Relaxed structures: AlGa5Se3S3

One point defect at a time was put into a sheet of AlGa5Se3S3: Ga vacancy (next to 1 Al, 2 S and 1 Se); Se-on-Ga antisite (next to 1 Al, 2 S and 1 Se). The perfect cell has 36 atoms. Its lattice was held, and the atoms relaxed.

A neutral Ga vacancy (next to 1 Al, 2 S and 1 Se) in a sheet of AlGa5Se3S3, 36-atom cell, relaxed in PBEsol (GPAW):
35
Lattice="11.0363 0 0 -5.5182 14.6914 0 0 0 16.119" pbc="T T F"
Se 0 6.072 6.094
Se 3.718 6.923 6.409
Se 7.318 6.923 6.409
Se 5.518 12.3 6.387
Se 5.518 1.962 6.705
Se -1.625 11.573 6.699
Se 1.625 11.573 6.699
Se 1.905 2.097 6.764
Se 9.131 2.097 6.764
Ga -1.703 6.312 7.723
Ga 1.703 6.312 7.723
Ga -3.808 11.1 7.665
Ga 3.808 11.1 7.665
Al 5.518 6.147 7.836
Ga 3.719 1.057 8.113
Ga 7.317 1.057 8.113
Al 0 1.471 8.09
Ga 3.753 8.724 8.142
Ga 7.284 8.724 8.142
Al 0 10.249 8.226
Ga 5.518 3.716 8.528
Ga 5.518 13.666 8.548
Ga 1.93 3.909 8.584
Ga 9.106 3.909 8.584
Ga -1.71 13.239 8.569
Ga 1.71 13.239 8.569
S -1.57 8.397 8.942
S 1.57 8.397 8.942
S 5.518 7.788 9.465
S -3.729 12.498 9.585
S 3.729 12.498 9.585
S 0 3.062 9.741
S 3.695 2.806 9.757
S 7.342 2.806 9.757
S 0 12.093 9.792

A neutral Se-on-Ga antisite (next to 1 Al, 2 S and 1 Se) in a sheet of AlGa5Se3S3, 36-atom cell, spin-polarized, relaxed in PBEsol (GPAW):
36
Lattice="11.0363 0 0 -5.5182 14.6914 0 0 0 16.119" pbc="T T F"
Se -0.117 6.484 6.057
Se 5.488 1.962 6.364
Se 9.178 2.021 6.371
Se 1.825 2.128 6.378
Se 3.586 7.16 6.441
Se 7.236 7.161 6.461
Se 1.898 11.838 6.614
Se 5.593 11.717 6.703
Se -1.788 11.535 6.757
Ga -1.86 6.209 7.637
Ga 1.638 6.173 7.6
Ga 3.626 1.126 7.727
Al 0.008 1.313 7.748
Al 5.411 6.192 7.71
Ga 7.331 1.184 7.769
Ga 3.691 10.955 8.08
Al 0.162 11.095 8.086
Ga 5.44 3.739 8.187
Ga 9.125 3.75 8.214
Ga -3.692 10.819 8.192
Ga 1.86 3.808 8.299
Ga -1.881 13.457 8.412
Ga 5.568 13.563 8.436
Ga 3.64 8.568 8.538
Ga 1.903 13.553 8.483
Ga 7.342 8.41 8.694
S 3.65 2.775 9.444
S -0.05 2.904 9.429
S 7.3 2.876 9.421
S 1.719 7.65 9.535
S -1.966 7.263 9.638
S 5.383 7.454 9.652
S -3.669 12.647 9.717
S 3.72 12.693 9.694
S 0.007 12.762 9.691
Se 0.65 9.616 9.873
